Computed properties of Ag2AlGaTe4 (Pc)

This crystal was modelled from CuGaTe2 (I-42d) by making a 2 + 2 superlattice of Ga and Al (110) planes, then replacing Cu by Ag.

Method
Structure relaxed by HSE06 in the program VASP. Relaxed separately: r2SCAN (VASP) and the machine-learned potential PET-OMat-S.

Computing times, on virtual CPUs of a shared Intel Xeon server
Method | k-points | One run
HSE06 (VASP) | 2×2×2 | 6.8 min on 16 CPUs
r2SCAN (VASP) | 4×4×3 | 4.4 min on 16 CPUs
r2SCANh (VASP) | 2×2×2 | 3 min on 16 CPUs
PET-OMat-S | n/a | under 1 s on 1 CPU
One run is the wall time to compute the 16-atom cell from scratch, at fixed geometry with those k-points, plus any analysis of its bands, orbitals and charges, which differs between methods. Semilocal runs correct the energies, forces and stresses of HSE06 (VASP) for a coarse k-mesh, and a single run's time leaves them out.

Spin-orbit coupling is left out of the properties listed below, though the crystal holds Te. The HSE06 k-mesh is coarse, which can put its gap about 0.05 eV off.

Structure
data_Ag2AlGaTe4
_symmetry_space_group_name_H-M 'Pc'
_symmetry_Int_Tables_number 7
_cell_length_a 7.552
_cell_length_b 9.027
_cell_length_c 7.554
_cell_angle_alpha 90
_cell_angle_beta 106.67
_cell_angle_gamma 90
loop_
_atom_site_label
_atom_site_fract_x
_atom_site_fract_y
_atom_site_fract_z
Ag1 0.5 0.1244 0.5014
Ag2 0.9997 0.3746 0.4989
Al1 0.0001 0.1253 0
Ga1 0.4999 0.6246 0.4998
Te1 0.3635 0.1364 0.1151
Te2 0.8646 0.3641 0.1129
Te3 0.3852 0.6148 0.1352
Te4 0.8871 0.113 0.6367

Properties
Property | Method and value
Band gap (eV) | HSE06 gives 1.50, r2SCAN gives 1.02
Formation energy (eV/atom) | HSE06 gives −0.452, r2SCAN gives −0.390, PET-OMat-S gives −0.330
Volume per atom (Å³) | HSE06 gives 30.83, r2SCAN gives 30.67, PET-OMat-S gives 31.58
Bulk modulus (GPa) | PET-OMat-S gives 41

In HSE06 the gap is direct; the valence edge is mainly Te p; the conduction edge is mainly Te s and Ga s. GAM in the program VASP disagrees on the formation energy, giving −0.165 eV/atom. PBEsol in the program GPAW disagrees on the band gap, giving 0.56 eV.

Stability
At 0 K, PET-OMat-S finds no imaginary vibration in a supercell of 64 atoms.